Relaxed structures: SiGe

In SiGe, one Si atom in 18 (next to 3 Ge and 1 Si) was replaced by Al, P or Mn. All runs used one cell of 36 atoms, in which the atoms and the lattice relaxed.

Al substituting for Si (next to 3 Ge and 1 Si) in SiGe (Cm), 1 in 18, relaxed in r2SCAN (VASP):
36
Lattice="4.1357 -5.8875 5.0385 -4.1357 -5.8875 -5.0385 4.7473 0 -10.0941" pbc="T T T"
Ge 1.787 -5.887 -13.063
Si 2.407 -7.852 -9.664
Si 2.407 -3.923 -9.664
Ge 1.83 -9.787 -8.383
Ge 1.814 -5.887 -8.425
Ge 1.83 -1.988 -8.383
Ge 5.889 -7.846 -8.048
Ge -0.609 -5.887 -8.023
Ge 5.889 -3.929 -8.048
Ge 5.31 -9.806 -6.695
Ge 5.291 -5.887 -6.731
Ge 5.31 -1.969 -6.695
Si 2.936 -9.793 -6.264
Si 2.933 -5.887 -6.299
Si 2.936 -1.982 -6.264
Si 2.368 -7.838 -5.058
Si -4.09 -5.887 -5.082
Si 2.368 -3.937 -5.058
Si 0.046 -7.85 -4.623
Al 6.552 -5.887 -4.638
Si 0.046 -3.925 -4.623
Ge -0.556 -9.817 -3.365
Ge -0.533 -5.887 -3.352
Ge -0.556 -1.958 -3.365
Ge 3.552 -7.852 -2.965
Ge 3.552 -3.923 -2.965
Ge 2.942 -9.808 -1.649
Ge 2.948 -5.887 -1.642
Ge 2.942 -1.967 -1.649
Si 0.581 -9.82 -1.242
Si 0.578 -5.887 -1.223
Si 0.581 -1.955 -1.242
Si -0.027 -7.864 -0.049
Si 6.487 -5.887 -0.047
Si -0.027 -3.911 -0.049
Si 4.178 -5.887 0.414

Al substituting for Si (next to 3 Ge and 1 Si) in SiGe (Cm), 1 in 18, relaxed in PBEsol (GPAW):
36
Lattice="4.1414 -5.8961 5.0484 -4.1414 -5.8961 -5.0484 4.7528 0 -10.1133" pbc="T T T"
Ge 1.79 -5.896 -13.087
Si 2.411 -7.864 -9.684
Si 2.411 -3.928 -9.684
Ge 1.832 -9.803 -8.398
Ge 1.813 -5.896 -8.443
Ge 1.832 -1.989 -8.398
Ge 5.895 -7.858 -8.065
Ge 5.895 -3.934 -8.065
Ge -0.614 -5.896 -8.04
Ge 5.316 -9.82 -6.708
Ge 5.297 -5.896 -6.744
Ge 5.316 -1.972 -6.708
Si 2.938 -9.806 -6.271
Si 2.932 -5.896 -6.31
Si 2.938 -1.986 -6.271
Si 2.37 -7.848 -5.068
Si -4.094 -5.896 -5.094
Si 2.37 -3.945 -5.068
Si 0.048 -7.861 -4.633
Al 6.566 -5.896 -4.649
Si 0.048 -3.931 -4.633
Ge -0.557 -9.831 -3.371
Ge -0.531 -5.896 -3.357
Ge -0.557 -1.962 -3.371
Ge 3.556 -7.862 -2.971
Ge 3.556 -3.93 -2.971
Ge 2.945 -9.822 -1.653
Ge 2.945 -1.971 -1.653
Ge 2.952 -5.896 -1.643
Si 0.58 -9.834 -1.242
Si 0.579 -5.896 -1.221
Si 0.58 -1.958 -1.242
Si -0.028 -7.876 -0.053
Si -0.028 -3.916 -0.053
Si 6.495 -5.896 -0.049
Si 4.186 -5.896 0.416

P substituting for Si (next to 3 Ge and 1 Si) in SiGe (Cm), 1 in 18, relaxed in r2SCAN (VASP):
36
Lattice="4.1215 -5.8721 5.0106 -4.1215 -5.8721 -5.0106 4.7329 0 -10.0397" pbc="T T T"
Ge 1.756 -5.872 -12.995
Ge 1.177 -7.826 -11.668
Ge 1.177 -3.918 -11.668
Si 2.426 -7.825 -9.632
Si 2.426 -3.919 -9.632
Ge 1.815 -9.77 -8.361
Ge 1.838 -5.872 -8.356
Ge 1.815 -1.974 -8.361
Ge 5.915 -7.843 -7.976
Ge -0.587 -5.872 -7.968
Ge 5.915 -3.902 -7.976
Ge 5.3 -5.872 -6.674
Ge -1.194 -7.823 -6.646
Ge -1.194 -3.921 -6.646
Si 2.944 -9.802 -6.238
Si 2.939 -5.872 -6.219
Si 2.944 -1.942 -6.238
Si 2.337 -7.838 -5.068
Si 8.815 -5.872 -5.063
Si 2.337 -3.906 -5.068
Si 0.042 -7.828 -4.604
P 6.539 -5.872 -4.61
Si 0.042 -3.916 -4.604
Ge -0.529 -9.785 -3.351
Ge -0.551 -5.872 -3.358
Ge -0.529 -1.959 -3.351
Ge 3.505 -7.824 -2.975
Ge 3.505 -3.92 -2.975
Ge 2.921 -5.872 -1.64
Si 0.556 -9.779 -1.216
Si 0.56 -5.872 -1.225
Si 0.556 -1.965 -1.216
Si -0.01 -7.82 -0.023
Si 6.47 -5.872 -0.032
Si -0.01 -3.924 -0.023
Si 4.167 -5.872 0.408

P substituting for Si (next to 3 Ge and 1 Si) in SiGe (Cm), 1 in 18, relaxed in PBEsol (GPAW):
36
Lattice="4.1284 -5.8836 5.0184 -4.1284 -5.8836 -5.0184 4.7396 0 -10.0544" pbc="T T T"
Ge 1.756 -5.884 -13.017
Ge 1.177 -7.84 -11.686
Ge 1.177 -3.927 -11.686
Si 2.432 -7.84 -9.646
Si 2.432 -3.927 -9.646
Ge 1.817 -9.791 -8.375
Ge 1.844 -5.884 -8.365
Ge 1.817 -1.976 -8.375
Ge 5.924 -7.858 -7.986
Ge -0.585 -5.884 -7.98
Ge 5.924 -3.909 -7.986
Ge -1.197 -7.838 -6.658
Ge 5.31 -5.884 -6.68
Ge -1.197 -3.93 -6.658
Si 2.946 -9.824 -6.245
Si 2.944 -5.884 -6.222
Si 2.946 -1.944 -6.245
Si 2.338 -7.855 -5.08
Si 8.825 -5.884 -5.074
Si 2.338 -3.912 -5.08
Si 0.043 -7.844 -4.612
P 6.548 -5.884 -4.615
Si 0.043 -3.924 -4.612
Ge -0.53 -9.804 -3.355
Ge -0.554 -5.884 -3.363
Ge -0.53 -1.963 -3.355
Ge 3.509 -7.84 -2.982
Ge 3.509 -3.927 -2.982
Ge 2.925 -5.884 -1.643
Si 0.555 -9.797 -1.214
Si 0.559 -5.884 -1.225
Si 0.555 -1.97 -1.214
Si -0.009 -7.834 -0.023
Si 6.48 -5.884 -0.032
Si -0.009 -3.933 -0.023
Si 4.176 -5.884 0.409

Mn substituting for Si (next to 3 Ge and 1 Si) in SiGe (Cm), 1 in 18, spin-polarized, relaxed in r2SCAN (VASP):
36
Lattice="4.1403 -5.9041 5.0223 -4.1403 -5.9041 -5.0223 4.7398 0 -10.0513" pbc="T T T"
Ge 1.763 -5.904 -13.007
Si 2.406 -7.861 -9.63
Si 2.406 -3.947 -9.63
Ge 1.816 -9.796 -8.37
Ge 1.809 -5.904 -8.385
Ge 1.816 -2.013 -8.37
Ge 5.902 -7.879 -7.992
Ge -0.616 -5.904 -7.991
Ge 5.902 -3.929 -7.992
Ge 5.301 -9.84 -6.664
Ge 5.288 -5.904 -6.701
Ge 5.301 -1.968 -6.664
Si 2.93 -5.904 -6.253
Si 2.932 -9.828 -6.245
Si 2.932 -1.98 -6.245
Si -4.096 -5.904 -5.081
Si 2.355 -7.864 -5.043
Si 2.355 -3.944 -5.043
Si 0.04 -7.87 -4.606
Mn 6.561 -5.904 -4.594
Si 0.04 -3.938 -4.606
Ge -0.551 -9.84 -3.356
Ge -0.551 -1.968 -3.356
Ge -0.542 -5.904 -3.345
Ge 3.542 -7.872 -2.956
Ge 3.542 -3.937 -2.956
Ge 2.941 -9.841 -1.642
Ge 2.949 -5.904 -1.636
Ge 2.941 -1.968 -1.642
Si 0.574 -9.836 -1.232
Si 0.58 -5.904 -1.217
Si 0.574 -1.972 -1.232
Si -0.024 -7.875 -0.038
Si 6.486 -5.904 -0.045
Si -0.024 -3.933 -0.038
Si 4.181 -5.904 0.418

Mn substituting for Si (next to 3 Ge and 1 Si) in SiGe (Cm), 1 in 18, spin-polarized, relaxed in PBEsol (GPAW):
36
Lattice="4.1387 -5.9076 5.0218 -4.1387 -5.9076 -5.0218 4.739 0 -10.051" pbc="T T T"
Ge 1.748 -5.908 -13.017
Si 2.41 -7.864 -9.633
Si 2.41 -3.951 -9.633
Ge 1.83 -9.834 -8.4
Ge 1.815 -5.908 -8.379
Ge 1.83 -1.981 -8.4
Ge 5.902 -7.875 -7.981
Ge -0.613 -5.908 -7.992
Ge 5.902 -3.94 -7.981
Ge 5.3 -9.847 -6.667
Ge 5.3 -1.968 -6.667
Ge 5.325 -5.908 -6.638
Si 2.929 -9.838 -6.25
Si 2.929 -1.977 -6.25
Si 2.942 -5.908 -6.245
Si 2.353 -7.87 -5.052
Si 2.353 -3.945 -5.052
Si 0.042 -7.874 -4.607
Mn 6.558 -5.908 -4.58
Si 0.042 -3.941 -4.607
Ge -0.55 -9.843 -3.353
Ge -0.55 -1.972 -3.353
Ge -0.55 -5.908 -3.349
Ge 3.545 -7.878 -2.962
Ge 3.545 -3.937 -2.962
Ge 2.938 -9.848 -1.643
Ge 2.947 -5.908 -1.643
Ge 2.938 -1.967 -1.643
Si 0.567 -9.842 -1.222
Si 0.575 -5.908 -1.218
Si 0.567 -1.973 -1.222
Si 6.485 -5.908 -0.051
Si -0.021 -7.875 -0.034
Si -0.021 -3.941 -0.034
Si 4.182 -5.908 0.419
Si 4.119 -5.908 4.963
